Relaxed structures: Zr2SnSiO8

Biaxial strain was applied to Zr2SnSiO8 in the (001) plane. Positive strain is tensile. The atoms and the rest of the lattice relaxed, so that the only stress is the imposed one.

Zr2SnSiO8 (I-4m2), -1% biaxial strain in the (001) plane, relaxed in PBE (VASP):
{"group": "I-4m2", "cell": {"a": 6.735, "c": 6.484}, "sites": [["O", "8i", 0, 0.1947, 0.7183], ["O", "8i", 0, 0.3181, 0.0777], ["Si", "2c", 0, 0.5, 0.25], ["Sn", "2b", 0, 0, 0.5], ["Zr", "2a", 0, 0, 0], ["Zr", "2d", 0, 0.5, 0.75]]}

Zr2SnSiO8 (I-4m2), +1% biaxial strain in the (001) plane, relaxed in PBE (VASP):
{"group": "I-4m2", "cell": {"a": 6.871, "c": 6.397}, "sites": [["O", "8i", 0, 0.1945, 0.7196], ["O", "8i", 0, 0.3202, 0.0764], ["Si", "2c", 0, 0.5, 0.25], ["Sn", "2b", 0, 0, 0.5], ["Zr", "2a", 0, 0, 0], ["Zr", "2d", 0, 0.5, 0.75]]}

Zr2SnSiO8 (I-4m2), +2% biaxial strain in the (001) plane, relaxed in PBE (VASP):
{"group": "I-4m2", "cell": {"a": 6.939, "c": 6.357}, "sites": [["O", "8i", 0, 0.1942, 0.7203], ["O", "8i", 0, 0.3214, 0.0757], ["Si", "2c", 0, 0.5, 0.25], ["Sn", "2b", 0, 0, 0.5], ["Zr", "2a", 0, 0, 0], ["Zr", "2d", 0, 0.5, 0.75]]}

Zr2SnSiO8 (I-4m2), +2% biaxial strain in the (001) plane, other dimensions held, relaxed in PBE (VASP):
{"group": "I-4m2", "cell": {"a": 6.939, "c": 6.438}, "sites": [["O", "8i", 0, 0.1939, 0.7199], ["O", "8i", 0, 0.3214, 0.0763], ["Si", "2c", 0, 0.5, 0.25], ["Sn", "2b", 0, 0, 0.5], ["Zr", "2a", 0, 0, 0], ["Zr", "2d", 0, 0.5, 0.75]]}
